Relaxed structures: MoSeTe

One point defect at a time was put into strained MoSeTe: Se vacancy; Mo-on-Se antisite; Te-on-Se antisite. The perfect cell has 24 atoms. Its lattice was held, and the atoms relaxed.

MoSeTe (P-3m1), under +1.2% of biaxial strain in the (0001) plane (on the ordered crystal's own axes), relaxed in rev-vdW-DF2 (VASP):
{"group": "P-3m1", "cell": {"a": 3.459, "c": 13.48}, "sites": [["Mo", "2d", "1/3", "2/3", 0.2652], ["Se", "2d", "1/3", "2/3", 0.6153], ["Te", "2d", "1/3", "2/3", 0.8725]]}

A neutral Se vacancy in MoSeTe (P-3m1), under +1.2% of biaxial strain in the (0001) plane (on the ordered crystal's own axes), 24-atom cell, spin-polarized, relaxed in rev-vdW-DF2 (VASP):
{"group": "P3m1", "cell": {"a": 6.918, "c": 13.48}, "sites": [["Mo", "1a", 0, 0, 0.2662], ["Mo", "1c", "2/3", "1/3", 0.7338], ["Mo", "3d", 0.0001, 0.5001, 0.2663], ["Mo", "3d", 0.1649, 0.3297, 0.7338], ["Se", "1c", "2/3", "1/3", 0.3858], ["Se", "3d", 0.1665, 0.3331, 0.3857], ["Se", "3d", 0.5009, 0.0017, 0.6155], ["Te", "1a", 0, 0, 0.8693], ["Te", "1c", "2/3", "1/3", 0.1287], ["Te", "3d", 0.0044, 0.5022, 0.8706], ["Te", "3d", 0.1667, 0.3334, 0.1284]]}

A neutral Mo-on-Se antisite in MoSeTe (P-3m1), under +1.2% of biaxial strain in the (0001) plane (on the ordered crystal's own axes), 24-atom cell, relaxed in rev-vdW-DF2 (VASP):
{"group": "P3m1", "cell": {"a": 6.918, "c": 13.48}, "sites": [["Mo", "1a", 0, 0, 0.2684], ["Mo", "1a", 0, 0, 0.6107], ["Mo", "1c", "2/3", "1/3", 0.7291], ["Mo", "3d", 0.1593, 0.3187, 0.7263], ["Mo", "3d", 0.5008, 0.0016, 0.2707], ["Se", "1c", "2/3", "1/3", 0.39], ["Se", "3d", 0.1648, 0.3296, 0.3895], ["Se", "3d", 0.5001, 0.0001, 0.6105], ["Te", "1a", 0, 0, 0.8754], ["Te", "1c", "2/3", "1/3", 0.132], ["Te", "3d", 0.1675, 0.3351, 0.1317], ["Te", "3d", 0.5012, 0.0024, 0.8695]]}

A neutral Te-on-Se antisite in MoSeTe (P-3m1), under +1.2% of biaxial strain in the (0001) plane (on the ordered crystal's own axes), 24-atom cell, relaxed in rev-vdW-DF2 (VASP):
{"group": "P3m1", "cell": {"a": 6.918, "c": 13.48}, "sites": [["Mo", "1a", 0, 0, 0.264], ["Mo", "1c", "2/3", "1/3", 0.7378], ["Mo", "3d", 0.1697, 0.3393, 0.738], ["Mo", "3d", 0.5002, 0.0004, 0.2634], ["Se", "1c", "2/3", "1/3", 0.3833], ["Se", "3d", 0.1673, 0.3347, 0.3828], ["Se", "3d", 0.5001, 0.0003, 0.6181], ["Te", "1a", 0, 0, 0.6032], ["Te", "1a", 0, 0, 0.8722], ["Te", "1c", "2/3", "1/3", 0.1258], ["Te", "3d", 0.1664, 0.3328, 0.126], ["Te", "3d", 0.5006, 0.0011, 0.8763]]}
